Relaxed structures: Zr4Co7Ge6

A uniaxial stress strained Zr4Co7Ge6 along [001]. Positive strain is tensile. Indices refer to the conventional cell of the ordered crystal (Im-3m). The atoms and the rest of the lattice relaxed, so that the only stress is the imposed one.

Zr4Co7Ge6 (Im-3m), -3% uniaxial strain along [001], relaxed in PBE (VASP):
{"group": "I4/mmm", "cell": {"a": 7.952, "c": 7.646}, "sites": [["Co", "2a", 0, 0, 0], ["Co", "4d", 0, 0.5, 0.25], ["Co", "8j", 0, 0.2502, 0.5], ["Ge", "4e", 0, 0, 0.3173], ["Ge", "8i", 0, 0.319, 0], ["Zr", "8f", 0.25, 0.25, 0.25]]}

Zr4Co7Ge6 (Im-3m), -1.5% uniaxial strain along [001], relaxed in PBE (VASP):
{"group": "I4/mmm", "cell": {"a": 7.916, "c": 7.764}, "sites": [["Co", "2a", 0, 0, 0], ["Co", "4d", 0, 0.5, 0.25], ["Co", "8j", 0, 0.2501, 0.5], ["Ge", "4e", 0, 0, 0.3179], ["Ge", "8i", 0, 0.319, 0], ["Zr", "8f", 0.25, 0.25, 0.25]]}

Zr4Co7Ge6 (Im-3m), +1.5% uniaxial strain along [001], relaxed in PBE (VASP):
{"group": "I4/mmm", "cell": {"a": 7.849, "c": 8.0}, "sites": [["Co", "2a", 0, 0, 0], ["Co", "4d", 0, 0.5, 0.25], ["Co", "8j", 0, 0.25, 0.5], ["Ge", "4e", 0, 0, 0.3201], ["Ge", "8i", 0, 0.3186, 0], ["Zr", "8f", 0.25, 0.25, 0.25]]}

Zr4Co7Ge6 (Im-3m), +3% uniaxial strain along [001], relaxed in PBE (VASP):
{"group": "I4/mmm", "cell": {"a": 7.819, "c": 8.118}, "sites": [["Co", "2a", 0, 0, 0], ["Co", "4d", 0, 0.5, 0.25], ["Co", "8j", 0, 0.25, 0.5], ["Ge", "4e", 0, 0, 0.3217], ["Ge", "8i", 0, 0.3182, 0], ["Zr", "8f", 0.25, 0.25, 0.25]]}

Zr4Co7Ge6 (Im-3m), +3% uniaxial strain along [001], other dimensions held, relaxed in PBE (VASP):
{"group": "I4/mmm", "cell": {"a": 7.882, "c": 8.118}, "sites": [["Co", "2a", 0, 0, 0], ["Co", "4d", 0, 0.5, 0.25], ["Co", "8j", 0, 0.2501, 0.5], ["Ge", "4e", 0, 0, 0.3219], ["Ge", "8i", 0, 0.319, 0], ["Zr", "8f", 0.25, 0.25, 0.25]]}
